Relaxed structures: TaTi2Si3C6

In TaTi2Si3C6, every Ti atom was replaced by Zr or Nb. Each began in the structure of TaTi2Si3C6, and the atoms and the lattice relaxed within its symmetry.

TaTi2Si3C6 (P3m1), relaxed in r2SCAN (our DFT code):
{"group": "P3m1", "cell": {"a": 3.197, "c": 16.1}, "sites": [["C", "1a", 0, 0, 0.3658], ["C", "1a", 0, 0, 0.8746], ["C", "1b", "1/3", "2/3", 0.0572], ["C", "1b", "1/3", "2/3", 0.6972], ["C", "1c", "2/3", "1/3", 0.212], ["C", "1c", "2/3", "1/3", 0.5435], ["Si", "1b", "1/3", "2/3", 0.1762], ["Si", "1c", "2/3", "1/3", 0.3322], ["Si", "1c", "2/3", "1/3", 0.6626], ["Ta", "1a", 0, 0, 0.0012], ["Ti", "1a", 0, 0, 0.4961], ["Ti", "1b", "1/3", "2/3", 0.8277]]}

TaTi2Si3C6 (P3m1), relaxed in PBEsol (our DFT code):
{"group": "P3m1", "cell": {"a": 3.184, "c": 16.06}, "sites": [["C", "1a", 0, 0, 0.366], ["C", "1a", 0, 0, 0.874], ["C", "1b", "1/3", "2/3", 0.0571], ["C", "1b", "1/3", "2/3", 0.6974], ["C", "1c", "2/3", "1/3", 0.2122], ["C", "1c", "2/3", "1/3", 0.5435], ["Si", "1b", "1/3", "2/3", 0.1765], ["Si", "1c", "2/3", "1/3", 0.3327], ["Si", "1c", "2/3", "1/3", 0.6631], ["Ta", "1a", 0, 0, 0.0005], ["Ti", "1a", 0, 0, 0.4959], ["Ti", "1b", "1/3", "2/3", 0.8274]]}

TaTi2Si3C6 (P3m1), relaxed in rMS-RPBEl (VASP):
{"group": "P3m1", "cell": {"a": 3.209, "c": 16.187}, "sites": [["C", "1a", 0, 0, 0.3654], ["C", "1a", 0, 0, 0.8751], ["C", "1b", "1/3", "2/3", 0.0572], ["C", "1b", "1/3", "2/3", 0.6973], ["C", "1c", "2/3", "1/3", 0.2118], ["C", "1c", "2/3", "1/3", 0.5437], ["Si", "1b", "1/3", "2/3", 0.1761], ["Si", "1c", "2/3", "1/3", 0.3319], ["Si", "1c", "2/3", "1/3", 0.6629], ["Ta", "1a", 0, 0, 0.001], ["Ti", "1a", 0, 0, 0.4959], ["Ti", "1b", "1/3", "2/3", 0.8279]]}

TaTi2Si3C6 (P3m1), relaxed in MS2 (GPAW):
{"group": "P3m1", "cell": {"a": 3.194, "c": 16.137}, "sites": [["C", "1a", 0, 0, 0.3654], ["C", "1a", 0, 0, 0.8749], ["C", "1b", "1/3", "2/3", 0.0578], ["C", "1b", "1/3", "2/3", 0.6971], ["C", "1c", "2/3", "1/3", 0.212], ["C", "1c", "2/3", "1/3", 0.5438], ["Si", "1b", "1/3", "2/3", 0.1763], ["Si", "1c", "2/3", "1/3", 0.3319], ["Si", "1c", "2/3", "1/3", 0.6627], ["Ta", "1a", 0, 0, 0.0008], ["Ti", "1a", 0, 0, 0.4959], ["Ti", "1b", "1/3", "2/3", 0.8276]]}

TaZr2Si3C6 (P3m1), relaxed in r2SCAN (our DFT code):
{"group": "P3m1", "cell": {"a": 3.275, "c": 16.701}, "sites": [["C", "1a", 0, 0, 0.356], ["C", "1a", 0, 0, 0.8877], ["C", "1b", "1/3", "2/3", 0.0591], ["C", "1b", "1/3", "2/3", 0.6952], ["C", "1c", "2/3", "1/3", 0.2082], ["C", "1c", "2/3", "1/3", 0.5482], ["Si", "1b", "1/3", "2/3", 0.1741], ["Si", "1c", "2/3", "1/3", 0.3238], ["Si", "1c", "2/3", "1/3", 0.6625], ["Ta", "1a", 0, 0, 0.0079], ["Zr", "1a", 0, 0, 0.4922], ["Zr", "1b", "1/3", "2/3", 0.8313]]}

TaZr2Si3C6 (P3m1), relaxed in PBEsol (our DFT code):
{"group": "P3m1", "cell": {"a": 3.257, "c": 16.666}, "sites": [["C", "1a", 0, 0, 0.3561], ["C", "1a", 0, 0, 0.8872], ["C", "1b", "1/3", "2/3", 0.0592], ["C", "1b", "1/3", "2/3", 0.6953], ["C", "1c", "2/3", "1/3", 0.2084], ["C", "1c", "2/3", "1/3", 0.5482], ["Si", "1b", "1/3", "2/3", 0.1745], ["Si", "1c", "2/3", "1/3", 0.3244], ["Si", "1c", "2/3", "1/3", 0.663], ["Ta", "1a", 0, 0, 0.0074], ["Zr", "1a", 0, 0, 0.4917], ["Zr", "1b", "1/3", "2/3", 0.8308]]}

TaZr2Si3C6 (P3m1), relaxed in rMS-RPBEl (VASP):
{"group": "P3m1", "cell": {"a": 3.283, "c": 16.771}, "sites": [["C", "1a", 0, 0, 0.3562], ["C", "1a", 0, 0, 0.8875], ["C", "1b", "1/3", "2/3", 0.0591], ["C", "1b", "1/3", "2/3", 0.6953], ["C", "1c", "2/3", "1/3", 0.2082], ["C", "1c", "2/3", "1/3", 0.5481], ["Si", "1b", "1/3", "2/3", 0.1742], ["Si", "1c", "2/3", "1/3", 0.324], ["Si", "1c", "2/3", "1/3", 0.6627], ["Ta", "1a", 0, 0, 0.0074], ["Zr", "1a", 0, 0, 0.4922], ["Zr", "1b", "1/3", "2/3", 0.8313]]}

TaZr2Si3C6 (P3m1), relaxed in MS2 (GPAW):
{"group": "P3m1", "cell": {"a": 3.267, "c": 16.716}, "sites": [["C", "1a", 0, 0, 0.356], ["C", "1a", 0, 0, 0.8875], ["C", "1b", "1/3", "2/3", 0.0597], ["C", "1b", "1/3", "2/3", 0.6951], ["C", "1c", "2/3", "1/3", 0.2084], ["C", "1c", "2/3", "1/3", 0.5482], ["Si", "1b", "1/3", "2/3", 0.1744], ["Si", "1c", "2/3", "1/3", 0.3239], ["Si", "1c", "2/3", "1/3", 0.6625], ["Ta", "1a", 0, 0, 0.0074], ["Zr", "1a", 0, 0, 0.492], ["Zr", "1b", "1/3", "2/3", 0.831]]}

TaNb2Si3C6 (P3m1), relaxed in r2SCAN (our DFT code):
{"group": "P3m1", "cell": {"a": 3.204, "c": 16.524}, "sites": [["C", "1a", 0, 0, 0.3619], ["C", "1a", 0, 0, 0.8799], ["C", "1b", "1/3", "2/3", 0.0608], ["C", "1b", "1/3", "2/3", 0.6948], ["C", "1c", "2/3", "1/3", 0.2112], ["C", "1c", "2/3", "1/3", 0.5459], ["Nb", "1a", 0, 0, 0.493], ["Nb", "1b", "1/3", "2/3", 0.8276], ["Si", "1b", "1/3", "2/3", 0.1756], ["Si", "1c", "2/3", "1/3", 0.3275], ["Si", "1c", "2/3", "1/3", 0.6642], ["Ta", "1a", 0, 0, 0.0039]]}

TaNb2Si3C6 (P3m1), relaxed in PBEsol (our DFT code):
{"group": "P3m1", "cell": {"a": 3.189, "c": 16.485}, "sites": [["C", "1a", 0, 0, 0.3624], ["C", "1a", 0, 0, 0.8792], ["C", "1b", "1/3", "2/3", 0.0609], ["C", "1b", "1/3", "2/3", 0.6951], ["C", "1c", "2/3", "1/3", 0.2115], ["C", "1c", "2/3", "1/3", 0.5458], ["Nb", "1a", 0, 0, 0.4927], ["Nb", "1b", "1/3", "2/3", 0.8269], ["Si", "1b", "1/3", "2/3", 0.1759], ["Si", "1c", "2/3", "1/3", 0.3281], ["Si", "1c", "2/3", "1/3", 0.6644], ["Ta", "1a", 0, 0, 0.0033]]}

TaNb2Si3C6 (P3m1), relaxed in rMS-RPBEl (VASP):
{"group": "P3m1", "cell": {"a": 3.209, "c": 16.577}, "sites": [["C", "1a", 0, 0, 0.3622], ["C", "1a", 0, 0, 0.8792], ["C", "1b", "1/3", "2/3", 0.0608], ["C", "1b", "1/3", "2/3", 0.695], ["C", "1c", "2/3", "1/3", 0.2114], ["C", "1c", "2/3", "1/3", 0.5459], ["Nb", "1a", 0, 0, 0.4929], ["Nb", "1b", "1/3", "2/3", 0.8275], ["Si", "1b", "1/3", "2/3", 0.1757], ["Si", "1c", "2/3", "1/3", 0.3279], ["Si", "1c", "2/3", "1/3", 0.6645], ["Ta", "1a", 0, 0, 0.0033]]}

TaNb2Si3C6 (P3m1), relaxed in MS2 (GPAW):
{"group": "P3m1", "cell": {"a": 3.196, "c": 16.54}, "sites": [["C", "1a", 0, 0, 0.3619], ["C", "1a", 0, 0, 0.8792], ["C", "1b", "1/3", "2/3", 0.0613], ["C", "1b", "1/3", "2/3", 0.6949], ["C", "1c", "2/3", "1/3", 0.2115], ["C", "1c", "2/3", "1/3", 0.5462], ["Nb", "1a", 0, 0, 0.4926], ["Nb", "1b", "1/3", "2/3", 0.8275], ["Si", "1b", "1/3", "2/3", 0.1759], ["Si", "1c", "2/3", "1/3", 0.3277], ["Si", "1c", "2/3", "1/3", 0.6642], ["Ta", "1a", 0, 0, 0.0034]]}

TaNb2Si3C6 (P3m1), held on the lattice of TaTi2Si3C6, relaxed in r2SCAN (our DFT code):
{"group": "P3m1", "cell": {"a": 3.197, "c": 16.1}, "sites": [["C", "1a", 0, 0, 0.3618], ["C", "1a", 0, 0, 0.8787], ["C", "1b", "1/3", "2/3", 0.0604], ["C", "1b", "1/3", "2/3", 0.694], ["C", "1c", "2/3", "1/3", 0.2112], ["C", "1c", "2/3", "1/3", 0.5458], ["Nb", "1a", 0, 0, 0.4936], ["Nb", "1b", "1/3", "2/3", 0.8273], ["Si", "1b", "1/3", "2/3", 0.1761], ["Si", "1c", "2/3", "1/3", 0.3284], ["Si", "1c", "2/3", "1/3", 0.6649], ["Ta", "1a", 0, 0, 0.004]]}

TaNb2Si3C6 (P3m1), held on the lattice of TaTi2Si3C6, relaxed in PBEsol (our DFT code):
{"group": "P3m1", "cell": {"a": 3.184, "c": 16.06}, "sites": [["C", "1a", 0, 0, 0.3622], ["C", "1a", 0, 0, 0.8779], ["C", "1b", "1/3", "2/3", 0.0604], ["C", "1b", "1/3", "2/3", 0.6942], ["C", "1c", "2/3", "1/3", 0.2114], ["C", "1c", "2/3", "1/3", 0.5457], ["Nb", "1a", 0, 0, 0.4934], ["Nb", "1b", "1/3", "2/3", 0.827], ["Si", "1b", "1/3", "2/3", 0.1765], ["Si", "1c", "2/3", "1/3", 0.329], ["Si", "1c", "2/3", "1/3", 0.6652], ["Ta", "1a", 0, 0, 0.0034]]}

TaNb2Si3C6 (P3m1), held on the lattice of TaTi2Si3C6, relaxed in rMS-RPBEl (VASP):
{"group": "P3m1", "cell": {"a": 3.21, "c": 16.187}, "sites": [["C", "1a", 0, 0, 0.3621], ["C", "1a", 0, 0, 0.878], ["C", "1b", "1/3", "2/3", 0.0602], ["C", "1b", "1/3", "2/3", 0.6943], ["C", "1c", "2/3", "1/3", 0.2113], ["C", "1c", "2/3", "1/3", 0.5457], ["Nb", "1a", 0, 0, 0.4936], ["Nb", "1b", "1/3", "2/3", 0.8275], ["Si", "1b", "1/3", "2/3", 0.1762], ["Si", "1c", "2/3", "1/3", 0.3287], ["Si", "1c", "2/3", "1/3", 0.6651], ["Ta", "1a", 0, 0, 0.0034]]}

TaNb2Si3C6 (P3m1), held on the lattice of TaTi2Si3C6, relaxed in MS2 (GPAW):
{"group": "P3m1", "cell": {"a": 3.194, "c": 16.136}, "sites": [["C", "1a", 0, 0, 0.3619], ["C", "1a", 0, 0, 0.878], ["C", "1b", "1/3", "2/3", 0.0606], ["C", "1b", "1/3", "2/3", 0.6943], ["C", "1c", "2/3", "1/3", 0.2114], ["C", "1c", "2/3", "1/3", 0.546], ["Nb", "1a", 0, 0, 0.4934], ["Nb", "1b", "1/3", "2/3", 0.8275], ["Si", "1b", "1/3", "2/3", 0.1763], ["Si", "1c", "2/3", "1/3", 0.3286], ["Si", "1c", "2/3", "1/3", 0.6649], ["Ta", "1a", 0, 0, 0.0034]]}
